Trigonal Mn3Cu2O5 from first principles

This crystal was built from Mn3Co2O5 (R-3m; itself made from MnO by substitution) by replacing Co by Cu.

Method
Quantum ESPRESSO relaxed the cell in PBE, with GBRV 1.5 ultrasoft PBE pseudopotentials, cutoffs of 45 Ry for the orbitals and 360 Ry for the density, and Gaussian smearing of 0.1 eV. A copy was also relaxed with the machine-learned potential MACE-MPA-0.

Computing times, on virtual CPUs of a shared server
Method | k-points | One run
PBE (Quantum ESPRESSO) | 12×12×12 | 5 min on 16 CPUs
MACE-MPA-0 | n/a | under 1 s on 1 CPU
One run is the wall time to compute the 10-atom cell from scratch, at fixed geometry with those k-points, plus any analysis of its bands, orbitals and charges, which differs between methods.

A machine-learned potential finds that this structure, once disturbed, distorts and gains at least 87 meV per atom. The density of states is a broadened average over interpolated bands, and can be 20% or more from the value at the Fermi level itself. PBE often misses the gap of magnetic compounds like this one. The formation energy's elemental references include antiferromagnetic fcc Mn. The spins were started parallel, and another order may lie lower.

Structure
The crystal is trigonal (R-3m). Its primitive cell in extended XYZ format, in Å:
10
Lattice="0 0 3.0946 -0.3961 2.6505 1.5473 -12.2415 -2.7324 -1.5473" pbc="T T T"
O -7.28 -1.088 0
O -5.358 1.006 3.095
O -2.484 0.532 1.547
O 0 0 0
O -10.153 -0.614 1.547
Mn -6.319 -0.041 1.547
Mn -1.57 1.572 3.095
Mn -11.067 -1.654 0
Cu -8.89 0.478 3.095
Cu -3.747 -0.56 0

Stability
At 0 K, MACE-MPA-0 finds it unstable, with imaginary vibration at the zone centre (down to 107i cm⁻¹).

Properties
Property | PBE | MACE-MPA-0
Formation energy (eV/atom) | −1.015 | n/a
Spin moment per atom (μB) | 1.30 | n/a
Volume per atom (Å³) | 10.38 | 10.65
Density of states at E_F (states/eV per atom) | 0.41 | n/a

It has no band gap in PBE, and the states at the Fermi level are mainly Mn d, O p and Cu d.